Ni2InSn (Fm-3m)

This crystal was modelled from Ni2InSb (Pmn21; itself made from TiSi by substitution) by replacing Sb by Sn.

How was it computed?
Structure relaxed by PBE in the program VASP. Relaxed separately: the machine-learned potential MACE-MPA-0.

Computing times, on virtual CPUs of a shared server
Method | k-points | One run
PBE (VASP) | 11×11×11 | 2.3 min on 1 CPU
SCAN (VASP) | 11×11×11 | 4 min on 4 CPUs
MACE-MPA-0 | n/a | under 1 s on 1 CPU
One run is the wall time to compute the 4-atom cell from scratch, at fixed geometry with those k-points, plus any analysis of its bands, orbitals and charges, which differs between methods.

The density of states is a broadened average over interpolated bands, and can be 20% or more from the value at the Fermi level itself. The properties listed below are for a state with no moment on Ni. The Fermi velocity is from interpolated bands, which at times puts it 10 to 20% too low.

Where are the atoms?
The crystal is cubic (Fm-3m). Its primitive cell in JSON:
{"lattice_angstrom": [[2.242, -3.1709, -2.2421], [-2.242, -3.1709, 2.2421], [-2.242, 3.1709, -2.2421]], "species": ["Ni", "Ni", "In", "Sn"], "fractional": [[0.75, 0.0, 0.75], [0.25, 0.5, 0.75], [0.5, 0.25, 0.25], [0.0, 0.75, 0.25]]}

What does the calculation predict?
Property | PBE | MACE-MPA-0
Formation energy (eV/atom) | −0.061 | −0.047
Volume per atom (Å³) | 15.94 | 15.85
Bulk modulus (GPa) | n/a | 109
Density of states at E_F (states/eV per atom) | 0.34 | n/a
Highest phonon at Γ (cm⁻¹) | 152 | 146
Mean Fermi velocity (10⁵ m/s) | 7.8 | n/a

It has no band gap in PBE, and the states at the Fermi level are mainly Ni d.

What is known of its stability?
At 0 K, PBE finds no imaginary vibration at the zone centre, though MACE-MPA-0 finds it unstable, with imaginary vibration in a supercell of 32 atoms (down to 41i cm⁻¹).